Relaxed structures: La2PtAuAl6

Films of La2PtAuAl6 with (010) faces were cut to different thicknesses. Each has the bulk's composition, and bare surfaces. Indices refer to the conventional cell of the ordered crystal (Cm). On the tetragonal axes of the simpler crystal in which Pt and Au aren't told apart, (010) is of the type {100}. The in-plane lattice was held at the bulk's, and all atoms relaxed.

The (010) surface of La2PtAuAl6 (Cm), 4.3 Å film, relaxed in PBEsol (VASP):
20
Lattice="8.6832 0 0 -4.3389 10.7528 0 0 0 15.1678" pbc="T T F"
Al 0.029 7.951 6.305
Al 2.113 9.666 6.33
Al 4.335 8.191 6.372
Al -2.106 9.587 6.35
Au 2.163 1.394 6.586
Al -0.082 2.715 6.576
Al 4.414 2.657 6.698
La 2.15 5.234 6.719
Pt 6.516 1.333 6.849
La -2.153 5.38 6.753
Pt 4.347 6.709 8.318
La 0.016 0.003 8.414
La -0.019 10.61 8.449
Al 2.245 8.034 8.47
Au -0.006 6.77 8.581
Al -2.252 8.092 8.592
Al 6.505 2.815 8.796
Al 0.063 4.211 8.817
Al 4.283 4.289 8.838
Al 2.199 2.575 8.862

The (010) surface of La2PtAuAl6 (Cm), 6.5 Å film, relaxed in PBEsol (VASP):
30
Lattice="8.6832 0 0 -4.3389 10.7528 0 0 0 17.3355" pbc="T T F"
Al 0.017 7.974 6.396
Al -2.141 9.545 6.402
Al 2.153 9.582 6.392
Au 2.173 1.322 6.635
Al -0.061 2.645 6.579
Al 4.4 2.641 6.552
La 2.191 5.384 6.573
La 6.496 5.384 6.591
Al 4.339 8.065 6.579
Pt 6.509 1.322 6.685
Al 2.157 2.842 8.668
Al 6.519 2.777 8.668
Al 0 4.342 8.668
Al 4.34 4.315 8.668
Pt 4.342 6.723 8.668
Au -0.002 6.809 8.668
Al -2.229 8.1 8.668
Al 2.222 8.085 8.668
La 0.077 10.657 8.668
La 4.274 10.698 8.668
Au 2.173 1.322 10.701
Pt 6.509 1.322 10.651
La 6.496 5.384 10.744
Al -0.061 2.645 10.756
Al 4.4 2.641 10.784
La 2.191 5.384 10.762
Al 4.339 8.065 10.757
Al 0.017 7.974 10.94
Al -2.141 9.545 10.933
Al 2.153 9.582 10.944

The (010) surface of La2PtAuAl6 (Cm), 8.7 Å film, relaxed in PBEsol (VASP):
40
Lattice="8.6832 0 0 -4.3389 10.7528 0 0 0 19.5033" pbc="T T F"
Al 0.027 7.995 6.432
Al -2.145 9.547 6.353
Al 2.152 9.622 6.35
Al -0.064 2.686 6.526
Al 4.412 2.682 6.533
Al 4.326 8.057 6.497
Au 2.173 1.37 6.568
La 2.18 5.281 6.607
La 6.504 5.323 6.619
Pt 6.517 1.369 6.667
Pt 4.335 6.748 8.597
Al -2.212 8.058 8.643
Al 2.208 8.066 8.633
La 0.04 10.682 8.572
La 4.304 10.702 8.571
Al 2.179 2.762 8.701
Al -0.009 4.277 8.728
Al 4.35 4.312 8.723
Au 0.004 6.754 8.674
Al 6.503 2.675 8.762
Al 4.334 8.052 10.742
Au 2.174 1.378 10.829
Al 0.01 8.138 10.802
Al -2.178 9.654 10.776
Al 2.181 9.688 10.781
Pt 6.505 1.371 10.906
Al -0.043 2.682 10.86
Al 4.377 2.69 10.871
La 2.21 5.305 10.931
La 6.474 5.326 10.932
Pt 4.348 6.746 12.836
Au 0.004 6.747 12.935
La 0.011 10.657 12.896
La 4.335 10.699 12.884
Al 6.496 2.68 13.006
Al -2.233 8.063 12.977
Al 2.243 8.058 12.97
Al 2.197 2.618 13.071
Al 0.024 4.171 13.151
Al 4.322 4.246 13.153
